Cs2BaSrCl6 (P4/m)

Cs2BaSrCl6 was derived from CsSrCl3 (P4/mbm) by replacing 50% of the Sr by Ba in an ordered pattern.

Method
Structure relaxed by HSE06 in our DFT code. Relaxed separately: r2SCAN (our DFT code) and the machine-learned potential PET-OMat-S+D3(BJ).

Computing times, on virtual CPUs of a shared AMD EPYC server
Method | k-points | One run
HSE06 (our DFT code) | 4×4×5 | 57 s on 4 CPUs
HSE06 (VASP) | 2×2×3 | not given
r2SCAN (our DFT code) | 4×4×5 | 61 s on 1 CPU
rSCAN (GPAW) | 4×4×5 | not given
ωB97X (VASP) | 2×2×3 | not given
PET-OMat-S+D3(BJ) | n/a | under 1 s on 1 CPU
One run is the wall time to compute the 10-atom cell from scratch, at fixed geometry with those k-points, plus any analysis of its bands, orbitals and charges, which differs between methods. Semilocal runs correct the energies, forces and stresses of HSE06 (VASP) and ωB97X (VASP) for a coarse k-mesh, and a single run's time leaves them out.

A machine-learned potential finds that this structure, once disturbed, distorts and gains at least 9 meV per atom.

Properties
Property | HSE06 | r2SCAN | PET-OMat-S+D3(BJ)
Band gap (eV) | 6.33 | 5.76 | n/a
Formation energy (eV/atom) | −2.468 | −2.625 | −2.578
Volume per atom (Å³) | 38.36 | 37.87 | 37.57
Bulk modulus (GPa) | n/a | n/a | 20
Harmonic-mean electron mass (m_e) | n/a | 0.435 | n/a
Shear modulus (GPa) | n/a | n/a | 8

In HSE06 the gap is nearly direct; the conduction edge is mainly Cl s and Cs s. ωB97X typically makes a semiconductor's gap 4.2 eV too wide. The hybrid ωB97X in the program VASP disagrees on the band gap, giving 10.75 eV.

Stability
At 0 K, HSE06 finds a vibration that is very soft or unstable, though BEEF-vdW in the program VASP finds no imaginary vibration at the zone centre.

Structure
The crystal is tetragonal (P4/m). Its primitive cell in extended XYZ format, in Å:
10
Lattice="8.0368 0 0 0 8.0368 0 0 0 5.9392" pbc="T T T"
Cl 0 0 2.97
Cl 4.018 4.018 2.97
Cl 1.496 5.393 0
Cl 6.541 2.644 0
Cl 2.644 1.496 0
Cl 5.393 6.541 0
Ba 0 0 0
Sr 4.018 4.018 0
Cs 0 4.018 2.97
Cs 4.018 0 2.97

Cs has 8 Cl at 3.60 to 4.02 Å; Ba has 6 Cl at 2.97 to 3.04 Å; Sr has 6 Cl at 2.87 to 2.97 Å.